Fe4Sb4SeS3 (P1)

Fe4Sb4SeS3 was derived from FeSbSe (P21/c) by replacing 75% of the Se by S in an ordered pattern.

How was it computed?
HSE06: hybrid DFT (VASP), gave the structure
r2SCAN: meta-GGA DFT (VASP), relaxed for itself
MACE-MPA-0: machine-learned potential, relaxed for itself

Computing times, on virtual CPUs of a shared AMD EPYC server
Method | k-points | One run
HSE06 (VASP) | 2×2×2 | 4.4 min on 16 CPUs
r2SCAN (VASP) | 5×4×5 | 6.7 min on 4 CPUs
MS-PBEl (VASP) | 5×4×5 | 6.7 min on 2 CPUs
MACE-MPA-0 | n/a | 1.3 s on 1 CPU
One run is the wall time to compute the 12-atom cell from scratch, at fixed geometry with those k-points, plus any analysis of its bands, orbitals and charges, which differs between methods. Semilocal runs correct the energies, forces and stresses of HSE06 (VASP) for a coarse k-mesh, and a single run's time leaves them out.

The properties listed below are for a state with no moment on Fe. Spin-orbit coupling is left out of the properties listed below, though the crystal holds Sb. The formation energy's elemental references include the S8 molecule. The HSE06 k-mesh is coarse, which can put its gap about 0.1 eV off.

What does the calculation predict?
Property | HSE06 | r2SCAN | MACE-MPA-0
Band gap (eV) | 1.27 | 0.79 | n/a
Formation energy (eV/atom) | −0.025 | −0.232 | −0.335
Volume per atom (Å³) | 16.48 | 16.82 | 16.97
Bulk modulus (GPa) | n/a | n/a | 120

In HSE06 the gap is indirect; the conduction edge is mainly Fe d. PBEsol in the program VASP disagrees on the formation energy, giving −0.466 eV/atom.

What is known of its stability?
At 0 K, MACE-MPA-0 finds no imaginary vibration at the zone centre. Its HSE06 energy of mixing from FeSbSe and FeSbS in the P21/c structure is +8 meV/atom.

Where are the atoms?
The crystal is triclinic (P1). Its primitive cell in POSCAR format:
Fe4Sb4SeS3
1.0
6.0045 -0.0168 0.0615
-0.0161 5.9604 0.0144
-2.3835 0.0206 5.5001
Fe S Se Sb
4 3 1 4
Direct
0.2004 0.5089 0.6929
0.8004 0.4833 0.3039
0.7949 0.0201 0.8042
0.1983 0.9865 0.2036
0.143 0.6324 0.3271
0.8576 0.3667 0.6735
0.8544 0.1331 0.1738
0.1464 0.8639 0.8257
0.3567 0.138 0.626
0.6479 0.869 0.3697
0.65 0.6296 0.8696
0.3501 0.3687 0.1299